Relaxed structures: WReS2Se2

In WReS2Se2, every W atom was replaced by Nb or Mo. Each began in the structure of WReS2Se2, and the atoms and the lattice relaxed within its symmetry.

WReS2Se2 (P-6m2), unstable to distortion according to a learned potential, relaxed in rev-vdW-DF2 (VASP):
{"group": "P-6m2", "cell": {"a": 3.175, "c": 12.948}, "sites": [["Re", "1d", "1/3", "2/3", 0.5], ["S", "2h", "1/3", "2/3", 0.122], ["Se", "2g", 0, 0, 0.3634], ["W", "1a", 0, 0, 0]]}

NbReS2Se2 (P-6m2), spin-polarized, unstable to distortion according to a learned potential, relaxed in rev-vdW-DF2 (VASP):
{"group": "P-6m2", "cell": {"a": 3.326, "c": 12.03}, "sites": [["Nb", "1a", 0, 0, 0], ["Re", "1d", "1/3", "2/3", 0.5], ["S", "2h", "1/3", "2/3", 0.1301], ["Se", "2g", 0, 0, 0.3634]]}

MoReS2Se2 (P-6m2), unstable to distortion according to a learned potential, relaxed in rev-vdW-DF2 (VASP):
{"group": "P-6m2", "cell": {"a": 3.176, "c": 12.82}, "sites": [["Mo", "1a", 0, 0, 0], ["Re", "1d", "1/3", "2/3", 0.5], ["S", "2h", "1/3", "2/3", 0.1225], ["Se", "2g", 0, 0, 0.3622]]}
